Relaxed structures: HfGe2Si3N8

Biaxial strain was applied to HfGe2Si3N8 in the (100) plane. Positive strain is tensile. Indices refer to the conventional cell of the ordered crystal (Pm). The atoms and the rest of the lattice relaxed, so that the only stress is the imposed one.

HfGe2Si3N8 (Pm), -0.8% biaxial strain in the (100) plane, relaxed in PBEsol:
{"group": "Pm", "cell": {"a": 7.772, "b": 3.021, "c": 7.84, "beta": 115.72}, "sites": [["Ge", "1a", 0.4203, 0, 0.2435], ["Ge", "1b", 0.2284, 0.5, 0.8408], ["Hf", "1b", 0.1567, 0.5, 0.4221], ["N", "1a", 0.2719, 0, 0.9835], ["N", "1a", 0.6813, 0, 0.3325], ["N", "1a", 0.6829, 0, 0.7037], ["N", "1a", 0.997, 0, 0.2867], ["N", "1b", 0.3565, 0.5, 0.3263], ["N", "1b", 0.3592, 0.5, 0.6973], ["N", "1b", 0.6912, 0.5, 0.0214], ["N", "1b", 0.969, 0.5, 0.6372], ["Si", "1a", 0.7577, 0, 0.1543], ["Si", "1a", 0.825, 0, 0.5776], ["Si", "1b", 0.6029, 0.5, 0.773]]}

HfGe2Si3N8 (Pm), +0.8% biaxial strain in the (100) plane, relaxed in PBEsol:
{"group": "Pm", "cell": {"a": 7.813, "b": 3.07, "c": 7.898, "beta": 116.68}, "sites": [["Ge", "1a", 0.2426, 0, 0.4231], ["Ge", "1b", 0.8376, 0.5, 0.2287], ["Hf", "1b", 0.414, 0.5, 0.1592], ["N", "1a", 0.2908, 0, 0.9959], ["N", "1a", 0.3355, 0, 0.6819], ["N", "1a", 0.7046, 0, 0.6796], ["N", "1a", 0.9796, 0, 0.2781], ["N", "1b", 0.0242, 0.5, 0.6911], ["N", "1b", 0.3189, 0.5, 0.3555], ["N", "1b", 0.6445, 0.5, 0.9661], ["N", "1b", 0.6934, 0.5, 0.3576], ["Si", "1a", 0.1573, 0, 0.757], ["Si", "1a", 0.5843, 0, 0.8256], ["Si", "1b", 0.7728, 0.5, 0.6006]]}

HfGe2Si3N8 (Pm), +1.6% biaxial strain in the (100) plane, relaxed in PBEsol:
{"group": "Pm", "cell": {"a": 7.803, "b": 3.094, "c": 7.96, "beta": 117.25}, "sites": [["Ge", "1a", 0.2416, 0, 0.4247], ["Ge", "1b", 0.8355, 0.5, 0.2284], ["Hf", "1b", 0.4089, 0.5, 0.1608], ["N", "1a", 0.293, 0, 0.9959], ["N", "1a", 0.3372, 0, 0.6826], ["N", "1a", 0.7052, 0, 0.6775], ["N", "1a", 0.9771, 0, 0.2814], ["N", "1b", 0.0258, 0.5, 0.6911], ["N", "1b", 0.3148, 0.5, 0.3556], ["N", "1b", 0.6495, 0.5, 0.964], ["N", "1b", 0.6909, 0.5, 0.3562], ["Si", "1a", 0.1592, 0, 0.7571], ["Si", "1a", 0.5883, 0, 0.8256], ["Si", "1b", 0.7729, 0.5, 0.5993]]}

HfGe2Si3N8 (Pm), +1.6% biaxial strain in the (100) plane, other dimensions held, relaxed in PBEsol:
{"group": "Pm", "cell": {"a": 7.85, "b": 3.094, "c": 7.96, "beta": 116.53}, "sites": [["Ge", "1a", 0.2402, 0, 0.4233], ["Ge", "1b", 0.8358, 0.5, 0.2276], ["Hf", "1b", 0.4127, 0.5, 0.1609], ["N", "1a", 0.2945, 0, 0.9969], ["N", "1a", 0.3363, 0, 0.6818], ["N", "1a", 0.7051, 0, 0.6779], ["N", "1a", 0.9774, 0, 0.2799], ["N", "1b", 0.026, 0.5, 0.6932], ["N", "1b", 0.3139, 0.5, 0.3535], ["N", "1b", 0.6464, 0.5, 0.9642], ["N", "1b", 0.692, 0.5, 0.3572], ["Si", "1a", 0.1598, 0, 0.7592], ["Si", "1a", 0.5855, 0, 0.8243], ["Si", "1b", 0.7744, 0.5, 0.6001]]}
